Relaxed structures: Pd5PtGe3

Films of Pd5PtGe3 with (010) faces were cut to different thicknesses. Each has the bulk's composition, and bare surfaces. Indices refer to the conventional cell of the ordered crystal (Amm2). On the hexagonal axes of the simpler crystal in which Pd and Pt aren't told apart, (010) is of the type {10-10}. The in-plane lattice was held at the bulk's, and all atoms relaxed.

The (010) surface of Pd5PtGe3 (Amm2), 5.8 Å film, relaxed in PBEsol (GPAW):
9
Lattice="6.6617 0 0 0 3.4869 0 0 0 17.5759" pbc="T T F"
Pd 1.777 1.743 6.69
Ge 0.031 0 6.895
Pd 4.26 0 7.195
Pt 1.712 0 8.788
Ge 3.475 1.743 8.788
Pd 5.994 1.743 8.788
Pd 4.26 0 10.381
Ge 0.031 0 10.681
Pd 1.777 1.743 10.886

The (010) surface of Pd5PtGe3 (Amm2), 11.5 Å film, relaxed in PBEsol (GPAW):
18
Lattice="6.6617 0 0 0 3.4869 0 0 0 23.3326" pbc="T T F"
Pd 1.709 1.743 6.742
Ge 6.622 0 6.874
Pd 4.172 0 7.171
Ge 3.379 1.743 8.711
Pd 5.966 1.743 8.667
Pt 1.589 0 8.908
Pd 4.31 0 10.277
Ge 0.052 0 10.759
Pd 2.178 1.743 11.122
Pd 5.509 1.743 12.21
Ge 3.383 0 12.574
Pd 0.979 0 13.056
Pt 4.92 0 14.424
Ge 0.048 1.743 14.621
Pd 2.635 1.743 14.665
Pd 0.841 0 16.162
Ge 3.292 0 16.458
Pd 5.04 1.743 16.59

The (010) surface of Pd5PtGe3 (Amm2), 17.3 Å film, relaxed in PBEsol (GPAW):
27
Lattice="6.6617 0 0 0 3.4869 0 0 0 29.0893" pbc="T T F"
Pd 1.681 1.743 6.736
Ge 6.594 0 6.875
Pd 4.142 0 7.183
Ge 3.352 1.743 8.727
Pd 5.938 1.743 8.676
Pt 1.565 0 8.896
Pd 4.29 0 10.289
Ge 0.027 0 10.746
Pd 2.164 1.743 11.113
Pd 5.432 1.743 12.246
Ge 3.38 0 12.611
Pd 0.945 0 13.012
Pt 4.905 0 14.545
Ge 0.035 1.743 14.545
Pd 2.645 1.743 14.545
Pd 0.945 0 16.077
Ge 3.38 0 16.478
Pd 5.432 1.743 16.843
Pd 2.164 1.743 17.977
Ge 0.027 0 18.343
Pd 4.29 0 18.8
Pt 1.565 0 20.193
Ge 3.352 1.743 20.362
Pd 5.938 1.743 20.413
Pd 4.142 0 21.907
Ge 6.594 0 22.215
Pd 1.681 1.743 22.353
